Relaxed structures: CdIn2O4

In CdIn2O4, one O atom in 16 was replaced by N or F. All runs used one cell of 28 atoms, in which the atoms and the lattice relaxed.

N substituting for O in CdIn2O4 (I41/amd), 1 in 16, spin-polarized, relaxed in PBEsol (VASP):
28
Lattice="-0.0172 -4.6047 -4.6047 0 -4.6033 4.6033 -9.2373 -0.0171 -0.0171" pbc="T T T"
O -1.049 -3.577 -3.577
In -1.172 -5.757 -3.454
In -8.096 -3.476 -3.476
O -5.893 -3.352 -3.352
O -3.352 -5.87 -3.33
Cd -6.949 -6.904 -2.301
Cd -2.319 -2.306 -2.306
O -3.352 -7.933 -1.266
O -1.285 -5.879 -1.276
O -7.985 -3.377 -1.3
N -5.894 -1.268 -1.268
In -1.172 -8.058 -1.154
In -3.465 -5.755 -1.152
In -5.783 -3.458 -1.155
In -8.094 -1.179 -1.179
O -5.666 -5.629 -1.025
O -3.584 -3.581 -1.031
O -1.026 -1.039 -1.039
Cd -0.021 -4.609 -0.005
Cd -4.627 -0.038 -0.038
O -3.584 -5.634 1.023
O -5.657 -3.571 1.033
O -8.21 -1.053 1.018
In -5.783 -5.759 1.146
O -7.985 -5.903 1.227
In -3.467 -3.451 1.153
O -1.283 -3.336 1.267
O -8.21 -3.585 3.55
